Orthorhombic Ru2Ni3Si5 from first principles

This crystal was built from Ru2Ni3Al5 (Cmmm; itself made from NiAl by substitution) by replacing Al by Si.

Our DFT code relaxed the cell in r2SCAN, with our DFT code's soft PAW datasets, plane waves to 500 eV, Gaussian smearing of 0.1 eV. A copy was also relaxed with the hybrid HSE06 (our DFT code), PBEsol (our DFT code) and the machine-learned potential MACE-MPA-0.

Computing times, on virtual CPUs of a shared AMD EPYC server
Method | k-points | One run
r2SCAN (our DFT code) | 10×7×7 | 71 s on 1 CPU
PBEsol (our DFT code) | 10×7×7 | 52 s on 1 CPU
revTPSS (VASP) | 10×7×7 | not given
HSE06 (our DFT code) | 10×7×7 | 44 s on 8 CPUs
MACE-MPA-0 | n/a | under 1 s on 1 CPU
One run is the wall time to compute the 10-atom cell from scratch, at fixed geometry with those k-points, plus any analysis of its bands, orbitals and charges, which differs between methods.

A machine-learned potential finds that this structure, once disturbed, distorts and gains at least 40 meV per atom. r2SCAN: This metal's shear constants change too much with the k-mesh or smearing to give. The properties listed below are for a state with no moment on Ni. HSE06 tends to make a metal's bands too wide and its moments too large, so a GGA is often nearer to measurement. The density of states is a broadened average over interpolated bands, and can be 20% or more from the value at the Fermi level itself.

{"space_group": "Cmmm (No. 65)", "abc_angstrom": [4.024, 19.779, 2.915], "angles": [90, 90, 90], "sites": [["Si", "4j", 0, 0.0952, 0.5], ["Si", "2c", 0, 0.5, 0.5], ["Si", "4j", 0, 0.3046, 0.5], ["Ni", "4i", 0, 0.4046, 0], ["Ni", "2a", 0, 0, 0], ["Ru", "4i", 0, 0.1973, 0]]}

At 0 K, PBEsol finds no imaginary vibration at the zone centre, though MACE-MPA-0 finds it unstable against strain.

Formation energy (eV/atom): r2SCAN gives −0.376, HSE06 gives −0.480, PBEsol gives −0.491, MACE-MPA-0 gives −0.408
Volume per atom (Å³): r2SCAN gives 11.60, HSE06 gives 11.54, PBEsol gives 11.61, MACE-MPA-0 gives 11.78
Bulk modulus (GPa): r2SCAN gives 231, PBEsol gives 224
Density of states within 0.4 eV of E_F (states/eV per atom): r2SCAN gives 0.33, HSE06 gives 0.23, PBEsol gives 0.36

It has no band gap in r2SCAN. It has none in HSE06 either.